Crystal record: Hf4S7Se (Pm)

Hf4S7Se was derived from Sn4S7Se (Pm; itself made from SnS2 by substitution) by replacing Sn by Hf.

Method
VASP relaxed the cell in PBE+D3(BJ), with PBE PAW potentials (S, Se, Hf_pv), a 450 eV cutoff, Gaussian smearing of 0.1 eV. That geometry also served for the hybrid HSEsol (VASP). A copy was also relaxed with the machine-learned potential PET-OMAD-S+D3(BJ).

Computing times, on virtual CPUs of a shared server
Method | k-points | One run
PBE+D3(BJ) (VASP) | 6×9×3 | not given
SCAN (GPAW) | 6×9×3 | 8.1 min on 8 CPUs
HSEsol (VASP) | 3×5×2 | not given
PET-OMAD-S+D3(BJ) | n/a | under 1 s on 1 CPU
One run is the wall time to compute the 12-atom cell from scratch, at fixed geometry with those k-points, plus any analysis of its bands, orbitals and charges, which differs between methods.

The HSEsol k-mesh misses a band edge, which was reached by a step of 0.15 eV along the PBE+D3(BJ) bands. The formation energy's elemental references include the S8 molecule.

Structure
The crystal is monoclinic (Pm). Its primitive cell in POSCAR format:
Hf4S7Se
1.0
6.2595 0 -0.0018
0 3.6154 0
-0.0046 0 11.7679
S Se Hf
7 1 4
Direct
0.6669 0 0.2542
0.8326 0.5 0.7475
0.0002 0 0.9937
0.0004 0 0.5
0.1659 0.5 0.2537
0.3338 0 0.7487
0.4997 0.5 0.4996
0.5005 0.5 0.0093
0.8333 0.5 0.377
0.6689 0 0.8689
0.3331 0 0.3766
0.1646 0.5 0.8707

Properties
Property | PBE+D3(BJ) | HSEsol | PET-OMAD-S+D3(BJ)
Band gap (eV) | 0.74 | 1.42 | n/a
Formation energy (eV/atom) | −1.646 | n/a | −1.656
Volume per atom (Å³) | 22.19 | n/a | 20.87
Bulk modulus (GPa) | n/a | n/a | 45

In PBE+D3(BJ) the gap is nearly direct; the valence edge is mainly S p and Se p; the conduction edge is mainly Hf d.

Stability
At 0 K, PET-OMAD-S+D3(BJ) finds no imaginary vibration in a supercell of 48 atoms.